Relaxed structures: PdCu

One point defect at a time was put into PdCu: Cu vacancy; Pd vacancy; C interstitial. The perfect cell has 32 atoms. Its lattice was held, and the atoms relaxed.

PdCu (R-3m), relaxed in r2SCAN+rVV10:
{"group": "R-3m", "cell": {"a": 2.694, "c": 12.596}, "sites": [["Cu", "3b", 0, 0, 0.5], ["Pd", "3a", 0, 0, 0]]}

A neutral Cu vacancy in PdCu (R-3m), 32-atom cell, relaxed in r2SCAN:
{"group": "R-3m", "cell": {"a": 10.827, "c": 12.642}, "sites": [["Cu", "9d", 0, 0.5, 0.5], ["Cu", "18g", 0, 0.252, 0.5], ["Cu", "18h", 0.083, 0.166, 0.1675], ["Pd", "3a", 0, 0, 0], ["Pd", "9e", 0, 0.5, 0], ["Pd", "18f", 0, 0.25, 0], ["Pd", "18h", 0.0827, 0.1654, 0.664]]}

A neutral Cu vacancy in PdCu (R-3m), 32-atom cell, relaxed in PBEsol:
{"group": "R-3m", "cell": {"a": 10.731, "c": 12.62}, "sites": [["Cu", "9d", 0, 0.5, 0.5], ["Cu", "18g", 0, 0.2513, 0.5], ["Cu", "18h", 0.0831, 0.1661, 0.1674], ["Pd", "3a", 0, 0, 0], ["Pd", "9e", 0, 0.5, 0], ["Pd", "18f", 0, 0.2501, 0], ["Pd", "18h", 0.0827, 0.1653, 0.6641]]}

A neutral Cu vacancy in PdCu (R-3m), 32-atom cell, relaxed in r2SCAN+rVV10:
{"group": "R-3m", "cell": {"a": 10.774, "c": 12.596}, "sites": [["Cu", "9d", 0, 0.5, 0.5], ["Cu", "18g", 0, 0.2518, 0.5], ["Cu", "18h", 0.083, 0.1659, 0.1676], ["Pd", "3a", 0, 0, 0], ["Pd", "9e", 0, 0.5, 0], ["Pd", "18f", 0, 0.25, 0], ["Pd", "18h", 0.0826, 0.1653, 0.6637]]}

A neutral Pd vacancy in PdCu (R-3m), 32-atom cell, relaxed in r2SCAN:
{"group": "R-3m", "cell": {"a": 10.827, "c": 12.642}, "sites": [["Cu", "3b", 0, 0, 0.5], ["Cu", "9d", 0, 0.5, 0.5], ["Cu", "18g", 0, 0.2522, 0.5], ["Cu", "18h", 0.0808, 0.1616, 0.1649], ["Pd", "9e", 0, 0.5, 0], ["Pd", "18f", 0, 0.245, 0], ["Pd", "18h", 0.0839, 0.1678, 0.6668]]}

A neutral Pd vacancy in PdCu (R-3m), 32-atom cell, relaxed in PBEsol:
{"group": "R-3m", "cell": {"a": 10.731, "c": 12.62}, "sites": [["Cu", "3b", 0, 0, 0.5], ["Cu", "9d", 0, 0.5, 0.5], ["Cu", "18g", 0, 0.252, 0.5], ["Cu", "18h", 0.081, 0.162, 0.1649], ["Pd", "9e", 0, 0.5, 0], ["Pd", "18f", 0, 0.2453, 0], ["Pd", "18h", 0.0839, 0.1678, 0.6668]]}

A neutral Pd vacancy in PdCu (R-3m), 32-atom cell, relaxed in r2SCAN+rVV10:
{"group": "R-3m", "cell": {"a": 10.774, "c": 12.596}, "sites": [["Cu", "3b", 0, 0, 0.5], ["Cu", "9d", 0, 0.5, 0.5], ["Cu", "18g", 0, 0.2523, 0.5], ["Cu", "18h", 0.0806, 0.1613, 0.1648], ["Pd", "9e", 0, 0.5, 0], ["Pd", "18f", 0, 0.2448, 0], ["Pd", "18h", 0.0839, 0.1679, 0.6667]]}

A neutral C interstitial in PdCu (R-3m), 32-atom cell, relaxed in r2SCAN:
{"group": "R3m", "cell": {"a": 10.827, "c": 12.642}, "sites": [["C", "3a", 0, 0, 0.2466], ["Cu", "3a", 0, 0, 0.5017], ["Cu", "9b", 0.0079, 0.504, 0.4996], ["Cu", "9b", 0.0886, 0.1771, 0.1637], ["Cu", "9b", 0.1648, 0.0824, 0.8338], ["Cu", "18c", 0.0016, 0.2511, 0.5007], ["Pd", "3a", 0, 0, 0.9989], ["Pd", "9b", 0.083, 0.166, 0.6662], ["Pd", "9b", 0.1688, 0.3376, 0.3351], ["Pd", "9b", 0.1733, 0.0867, 0.3348], ["Pd", "18c", 0.0843, 0.4156, 0.6665]]}

A neutral C interstitial in PdCu (R-3m), 32-atom cell, relaxed in PBEsol:
{"group": "R3m", "cell": {"a": 10.731, "c": 12.62}, "sites": [["C", "3a", 0, 0, 0.2465], ["Cu", "3a", 0, 0, 0.5018], ["Cu", "9b", 0.0066, 0.5033, 0.4996], ["Cu", "9b", 0.0884, 0.1767, 0.1637], ["Cu", "9b", 0.1648, 0.0824, 0.8338], ["Cu", "18c", 0.0018, 0.2512, 0.5006], ["Pd", "3a", 0, 0, 0.9993], ["Pd", "9b", 0.083, 0.1661, 0.6664], ["Pd", "9b", 0.1688, 0.3375, 0.3349], ["Pd", "9b", 0.1732, 0.0866, 0.3351], ["Pd", "18c", 0.0843, 0.4156, 0.6663]]}

A neutral C interstitial in PdCu (R-3m), 32-atom cell, relaxed in r2SCAN+rVV10:
{"group": "R3m", "cell": {"a": 10.774, "c": 12.596}, "sites": [["C", "3a", 0, 0, 0.2455], ["Cu", "3a", 0, 0, 0.5016], ["Cu", "9b", 0.0074, 0.5037, 0.4996], ["Cu", "9b", 0.0891, 0.1782, 0.1638], ["Cu", "9b", 0.1646, 0.0823, 0.8339], ["Cu", "18c", 0.0017, 0.2511, 0.5007], ["Pd", "3a", 0, 0, 0.9996], ["Pd", "9b", 0.083, 0.1659, 0.6664], ["Pd", "9b", 0.1688, 0.3376, 0.3352], ["Pd", "9b", 0.1733, 0.0866, 0.3349], ["Pd", "18c", 0.0843, 0.4155, 0.6664]]}
